Relaxed structures: GaAl5P3Sb3

One point defect at a time was put into GaAl5P3Sb3: Al vacancy (site 3 of 5); Al vacancy (site 4 of 5); Ga-on-P antisite (next to 2 Al and 2 Ga). The perfect cell has 24 atoms. Its lattice was held, and the atoms relaxed.

GaAl5P3Sb3 (P1), relaxed in LDA (VASP):
24
Lattice="0 8.1696 0 2.3847 4.0848 -6.6894 -8.238 -2.0424 -6.651" pbc="T T T"
Sb -4.66 4.084 -9.201
Sb -4.66 8.169 -9.201
Al -4.416 2.042 -7.652
Al -4.416 6.127 -7.652
Sb -1.924 2.043 -6.983
Sb -1.924 6.127 -6.983
Ga -8.157 2.043 -6.751
Ga -8.157 6.127 -6.751
P -5.893 2.042 -5.82
P -5.893 6.127 -5.82
Al -1.666 4.085 -5.435
Al -1.666 8.17 -5.435
Sb 0.819 4.085 -4.751
Sb 0.819 8.169 -4.751
Al -5.391 0 -4.566
Al -5.391 4.085 -4.566
P -3.137 0 -3.596
P -3.137 4.085 -3.596
Al 1.086 2.042 -3.203
Al 1.086 6.127 -3.203
Al -2.636 2.043 -2.338
Al -2.636 6.128 -2.338
P -0.389 2.043 -1.369
P -0.389 6.127 -1.369

A neutral Al vacancy (site 3 of 5) in GaAl5P3Sb3 (P1), 24-atom cell, relaxed in LDA (VASP):
23
Lattice="0 8.1696 0 2.3847 4.0848 -6.6894 -8.238 -2.0424 -6.651" pbc="T T T"
Al -7.003 0.124 -9.7
Sb -4.594 3.834 -9.036
Sb -4.434 8.477 -8.964
Al -4.421 6.122 -7.697
Sb -2.339 1.926 -7.295
Sb -1.893 6.116 -6.979
Ga -8.135 6.127 -6.751
Ga -8.098 2.072 -6.673
P -5.85 2.079 -5.869
P -5.88 6.142 -5.826
Al -1.785 3.927 -5.576
Al -1.645 8.241 -5.471
Sb 0.745 4.034 -4.807
Al -5.436 0.06 -4.574
Al -5.419 4.061 -4.57
Sb 0.888 8.252 -4.635
P -3.131 4.047 -3.657
P -3.14 0.004 -3.64
Al 1.099 6.065 -3.174
Al -2.616 2.029 -2.366
Al -2.675 6.104 -2.382
P -0.424 6.115 -1.358
P -0.374 2.077 -1.328

A neutral Al vacancy (site 4 of 5) in GaAl5P3Sb3 (P1), 24-atom cell, relaxed in LDA (VASP):
23
Lattice="0 8.1696 0 2.3847 4.0848 -6.6894 -8.238 -2.0424 -6.651" pbc="T T T"
Sb -4.734 4.032 -9.248
Sb -4.592 8.25 -9.08
Al -4.408 6.066 -7.62
Al -4.275 2.161 -7.494
Ga -8.134 2.029 -6.782
Sb -1.699 2.339 -6.757
Sb -1.852 5.881 -6.825
P -5.88 2.074 -5.771
P -5.927 6.113 -5.806
Al -1.672 8.164 -5.481
Sb 0.373 3.982 -5.077
Sb 0.85 8.164 -4.752
Al -5.373 -0.003 -4.565
Al -5.333 4.112 -4.492
P -3.121 0.014 -3.601
P -3.085 4.116 -3.637
Al 0.974 5.975 -3.341
Al 1.11 2.125 -3.247
Al -2.672 2.102 -2.348
Al -2.656 6.099 -2.347
P -0.384 2.045 -1.416
P -0.38 6.091 -1.429
Ga 0.039 8.146 -0.129

A neutral Ga-on-P antisite (next to 2 Al and 2 Ga) in GaAl5P3Sb3 (P1), 24-atom cell, relaxed in LDA (VASP):
24
Lattice="0 8.1696 0 2.3847 4.0848 -6.6894 -8.238 -2.0424 -6.651" pbc="T T T"
Al -7.097 -0.008 -9.753
Sb -4.67 4.094 -9.198
Sb -4.588 8.166 -9.184
Al -4.407 2.058 -7.619
Al -4.456 6.119 -7.594
Sb -1.9 2.051 -6.97
Sb -1.946 6.124 -6.999
Ga -8.058 2.044 -6.828
Ga -8.1 6.114 -6.834
P -5.868 2.073 -5.782
P -5.937 6.099 -5.789
Al -1.644 4.1 -5.411
Al -1.662 8.161 -5.42
Sb 0.869 4.05 -4.77
Sb 0.863 8.2 -4.782
Al -5.417 -0.019 -4.59
Al -5.342 4.107 -4.571
P -3.196 -0.035 -3.636
P -3.15 4.12 -3.615
Al 1.065 6.129 -3.205
Al -2.74 2.036 -2.435
Al -2.627 6.132 -2.34
P -0.386 6.122 -1.363
Ga -0.578 2.041 -1.295
